Relaxed structures: Ca2AlO4

In Ca2AlO4, every Ca atom was replaced by Mg, Zn or Cd. Each began in the structure of Ca2AlO4, and the atoms and the lattice relaxed within its symmetry.

Ca2AlO4 (I4/mmm), relaxed in PBEsol (VASP):
{"group": "I4/mmm", "cell": {"a": 3.68, "c": 11.774}, "sites": [["Al", "2a", 0, 0, 0], ["Ca", "4e", 0, 0, 0.3558], ["O", "4c", 0, 0.5, 0], ["O", "4e", 0, 0, 0.1639]]}

Mg2AlO4 (I4/mmm), unstable to distortion according to a learned potential, relaxed in PBEsol (VASP):
{"group": "I4/mmm", "cell": {"a": 3.639, "c": 10.474}, "sites": [["Al", "2a", 0, 0, 0], ["Mg", "4e", 0, 0, 0.3613], ["O", "4c", 0, 0.5, 0], ["O", "4e", 0, 0, 0.1781]]}

Zn2AlO4 (I4/mmm), unstable to distortion according to a learned potential, relaxed in PBEsol (VASP):
{"group": "I4/mmm", "cell": {"a": 3.691, "c": 10.233}, "sites": [["Al", "2a", 0, 0, 0], ["O", "4c", 0, 0.5, 0], ["O", "4e", 0, 0, 0.1814], ["Zn", "4e", 0, 0, 0.3624]]}

Cd2AlO4 (I4/mmm), unstable to distortion according to a learned potential, relaxed in PBEsol (VASP):
{"group": "I4/mmm", "cell": {"a": 3.666, "c": 11.651}, "sites": [["Al", "2a", 0, 0, 0], ["Cd", "4e", 0, 0, 0.3515], ["O", "4c", 0, 0.5, 0], ["O", "4e", 0, 0, 0.1659]]}
